Relaxed structures: HgTe

In HgTe, one Te atom in 16 was replaced by P, Cl or Sn. All runs used one cell of 32 atoms, in which the atoms and the lattice relaxed.

HgTe (F-43m), relaxed in SCAN+rVV10 (VASP):
{"group": "F-43m", "cell": {"a": 6.466}, "sites": [["Hg", "4a", 0, 0, 0], ["Te", "4d", 0.25, 0.25, 0.75]]}

HgTe (F-43m), relaxed in LDA (SIESTA):
{"group": "F-43m", "cell": {"a": 6.504}, "sites": [["Hg", "4a", 0, 0, 0], ["Te", "4d", 0.25, 0.25, 0.75]]}

P substituting for Te in HgTe (F-43m), 1 in 16, relaxed in r2SCAN (VASP):
{"group": "I-43m", "cell": {"a": 13.049}, "sites": [["Hg", "8c", 0.11, 0.11, 0.89], ["Hg", "24g", 0.1257, 0.1257, 0.3728], ["P", "2a", 0, 0, 0], ["Te", "6b", 0, 0, 0.5], ["Te", "24g", 0.0033, 0.2474, 0.7526]]}

P substituting for Te in HgTe (F-43m), 1 in 16, relaxed in PBEsol (VASP):
{"group": "I-43m", "cell": {"a": 12.927}, "sites": [["Hg", "8c", 0.1105, 0.1105, 0.8895], ["Hg", "24g", 0.1257, 0.1257, 0.3729], ["P", "2a", 0, 0, 0], ["Te", "6b", 0, 0, 0.5], ["Te", "24g", 0.0033, 0.2474, 0.7526]]}

P substituting for Te in HgTe (F-43m), 1 in 16, relaxed in SCAN+rVV10 (VASP):
{"group": "I-43m", "cell": {"a": 12.823}, "sites": [["Hg", "8c", 0.1108, 0.1108, 0.8892], ["Hg", "24g", 0.1256, 0.1256, 0.3726], ["P", "2a", 0, 0, 0], ["Te", "6b", 0, 0, 0.5], ["Te", "24g", 0.0034, 0.2477, 0.7523]]}

P substituting for Te in HgTe (F-43m), 1 in 16, relaxed in LDA (SIESTA):
{"group": "I-43m", "cell": {"a": 12.899}, "sites": [["Hg", "8c", 0.1102, 0.1102, 0.8898], ["Hg", "24g", 0.1256, 0.1256, 0.3725], ["P", "2a", 0, 0, 0], ["Te", "6b", 0, 0, 0.5], ["Te", "24g", 0.0039, 0.2473, 0.7527]]}

Cl substituting for Te in HgTe (F-43m), 1 in 16, relaxed in r2SCAN (VASP):
{"group": "I-43m", "cell": {"a": 13.173}, "sites": [["Cl", "2a", 0, 0, 0], ["Hg", "8c", 0.1324, 0.1324, 0.8676], ["Hg", "24g", 0.1202, 0.3733, 0.6268], ["Te", "6b", 0, 0, 0.5], ["Te", "24g", 0.0043, 0.2485, 0.2485]]}

Cl substituting for Te in HgTe (F-43m), 1 in 16, relaxed in PBEsol (VASP):
{"group": "I-43m", "cell": {"a": 13.046}, "sites": [["Cl", "2a", 0, 0, 0], ["Hg", "8c", 0.131, 0.131, 0.869], ["Hg", "24g", 0.1208, 0.3733, 0.6267], ["Te", "6b", 0, 0, 0.5], ["Te", "24g", 0.0041, 0.2486, 0.2486]]}

Cl substituting for Te in HgTe (F-43m), 1 in 16, relaxed in SCAN+rVV10 (VASP):
{"group": "I-43m", "cell": {"a": 12.943}, "sites": [["Cl", "2a", 0, 0, 0], ["Hg", "8c", 0.1337, 0.1337, 0.8663], ["Hg", "24g", 0.1185, 0.3725, 0.6275], ["Te", "6b", 0, 0, 0.5], ["Te", "24g", 0.0056, 0.248, 0.248]]}

Cl substituting for Te in HgTe (F-43m), 1 in 16, relaxed in LDA (SIESTA):
{"group": "I-43m", "cell": {"a": 12.997}, "sites": [["Cl", "2a", 0, 0, 0], ["Hg", "8c", 0.1266, 0.1266, 0.8734], ["Hg", "24g", 0.1208, 0.3729, 0.6271], ["Te", "6b", 0, 0, 0.5], ["Te", "24g", 0.0041, 0.2478, 0.2478]]}

Sn substituting for Te in HgTe (F-43m), 1 in 16, relaxed in r2SCAN (VASP):
{"group": "I-43m", "cell": {"a": 13.143}, "sites": [["Hg", "8c", 0.1194, 0.1194, 0.8806], ["Hg", "24g", 0.1243, 0.1243, 0.3724], ["Sn", "2a", 0, 0, 0], ["Te", "6b", 0, 0, 0.5], ["Te", "24g", 0.0018, 0.2503, 0.7497]]}

Sn substituting for Te in HgTe (F-43m), 1 in 16, relaxed in PBEsol (VASP):
{"group": "I-43m", "cell": {"a": 13.016}, "sites": [["Hg", "8c", 0.12, 0.12, 0.88], ["Hg", "24g", 0.1245, 0.1245, 0.3729], ["Sn", "2a", 0, 0, 0], ["Te", "6b", 0, 0, 0.5], ["Te", "24g", 0.0016, 0.2501, 0.7499]]}

Sn substituting for Te in HgTe (F-43m), 1 in 16, relaxed in LAK (VASP):
{"group": "I-43m", "cell": {"a": 13.44}, "sites": [["Hg", "8c", 0.1193, 0.1193, 0.8807], ["Hg", "24g", 0.124, 0.124, 0.3718], ["Sn", "2a", 0, 0, 0], ["Te", "6b", 0, 0, 0.5], ["Te", "24g", 0.0016, 0.2507, 0.7493]]}

Sn substituting for Te in HgTe (F-43m), 1 in 16, relaxed in SCAN+rVV10 (VASP):
{"group": "I-43m", "cell": {"a": 12.904}, "sites": [["Hg", "8c", 0.1199, 0.1199, 0.8801], ["Hg", "24g", 0.1241, 0.1241, 0.372], ["Sn", "2a", 0, 0, 0], ["Te", "6b", 0, 0, 0.5], ["Te", "24g", 0.0024, 0.2504, 0.7496]]}

Sn substituting for Te in HgTe (F-43m), 1 in 16, relaxed in LDA (SIESTA):
{"group": "I-43m", "cell": {"a": 12.985}, "sites": [["Hg", "8c", 0.1199, 0.1199, 0.8801], ["Hg", "24g", 0.1243, 0.1243, 0.3726], ["Sn", "2a", 0, 0, 0], ["Te", "6b", 0, 0, 0.5], ["Te", "24g", 0.002, 0.25, 0.75]]}
